Relaxed structures: W2MoReS8

Sheets with different numbers of layers were taken from layered W2MoReS8, stacked as in the bulk. Each sheet stands free in vacuum, and its atoms and in-plane lattice relaxed.

A sheet of W2MoReS8 (Pm), 1 layer, relaxed in PBE+D3(BJ):
12
Lattice="3.1614 0 0 0 10.8781 0 0 0 16.1798" pbc="T T F"
S 0 1.83 6.519
S 1.581 4.553 6.491
S 0 7.223 6.538
S 1.581 9.969 6.514
W 1.581 2.755 8.091
Re 0 5.397 8.091
Mo 1.581 8.156 8.091
W 0 10.876 8.091
S 0 7.223 9.644
S 0 1.83 9.663
S 1.581 4.552 9.691
S 1.581 9.969 9.669

A sheet of W2MoReS8 (Pm), 2 layers, relaxed in PBE+D3(BJ):
24
Lattice="3.1472 0 0 0 10.8488 0 0 0 22.2159" pbc="T T F"
S 0 1.821 6.505
S 1.574 4.547 6.506
S 0 7.21 6.518
S 1.574 9.931 6.503
W 1.574 2.733 8.088
Re 0 5.416 8.09
Mo 1.574 8.122 8.092
W 0 10.842 8.082
S 0 1.815 9.665
S 1.574 4.538 9.688
S 0 7.216 9.676
S 1.574 9.937 9.667
S 1.574 8.151 12.522
S 1.574 2.709 12.552
S 0 5.435 12.551
S 0 10.824 12.558
Mo 1.574 0.89 14.129
W 0 3.616 14.133
W 1.574 6.353 14.13
Re 0 9.017 14.127
S 1.574 2.704 15.713
S 0 5.44 15.716
S 1.574 8.16 15.719
S 0 10.82 15.694
